Computed properties of ZrPdIn (Cmcm)

ZrPdIn was modelled from HfPdIn (Cmcm) by replacing Hf by Zr.

Method
r2SCAN: meta-GGA DFT, gave the structure
PBEsol: plane-wave DFT, relaxed for itself

Computing times, on virtual CPUs of a shared AMD EPYC server
Method | k-points | One run
r2SCAN | 9×9×9 | 56 s on 1 CPU
PBEsol | 9×9×9 | 40 s on 1 CPU
r2SCAN+D3(BJ)-ATM | 9×9×9 | 43 s on 1 CPU
HSE06 | 7×7×7 | 42 s on 6 CPUs
HISS | 7×7×7 | 48 s on 6 CPUs
PBEsol+DMFT (w2dynamics) | 8×8×8 | not given
One run is the wall time to compute the 6-atom cell from scratch, at fixed geometry with those k-points, plus any analysis of its bands, orbitals and charges, which differs between methods. DMFT's k-points and times are for primitive cells, which can have fewer atoms, and one run covers its bands and all the iterations of its loop.

The plasma energy is the unscreened one, from the bands' slopes on the Fermi surface, which was sampled on a fine grid of its own, and not on the k-mesh. It is not the plasmon's energy, which is shifted by transitions between bands. Among metals that have been measured, Drude fits to optical data mostly come within 10% of such values for simple and noble metals. They are up to about 40% lower for transition metals and their compounds, and lower still for strongly correlated ones. The mean over directions is a root mean square. The product ρλ of resistivity and mean free path follows from the Fermi surface alone, which was sampled on a fine grid of its own, and not on the k-mesh. It assumes one mean free path λ for all electrons, and gives neither ρ nor λ by itself. The smaller it is, the less resistivity a thin film's or wire's surfaces add. As a guide to real films it is rough: among metals that have been measured, fits to resistivity against thickness match it for some, and are larger for most, at times tenfold. The mean over directions is a harmonic one.

Properties
Property | Method and value
Formation energy (eV/atom) | r2SCAN gives −0.618, PBEsol gives −0.583
Volume per atom (Å³) | r2SCAN gives 19.38, PBEsol gives 18.88
Drude plasma energy (mean over directions), in eV | r2SCAN gives 3.75, PBEsol gives 3.60
Resistivity times mean free path, ρλ (mean over directions), in 10⁻¹⁶ Ω m² | r2SCAN gives 15.8, PBEsol gives 15.7

It has no band gap in r2SCAN. It has none in HSE06 or HISS either. Dynamical mean-field theory (PBEsol+DMFT in w2dynamics; U = 5.1 eV and J = 0.7 eV on Pd d) describes the paramagnet at 600 K. Such results depend on U and J. The paramagnet is a Fermi liquid. It has a mass enhancement of 1.0 and no large unscreened d moment.

Stability
At 0 K, the machine-learned potential MACE-MPA-0 finds no imaginary vibration in a supercell of 48 atoms.

Structure
{"space_group": "Cmcm (No. 63)", "abc_angstrom": [4.466, 11.476, 4.537], "angles": [90, 90, 90], "sites": [["Pd", "4c", 0, 0.2443, 0.25], ["In", "4c", 0, 0.5952, 0.25], ["Zr", "4c", 0, 0.1023, 0.75]]}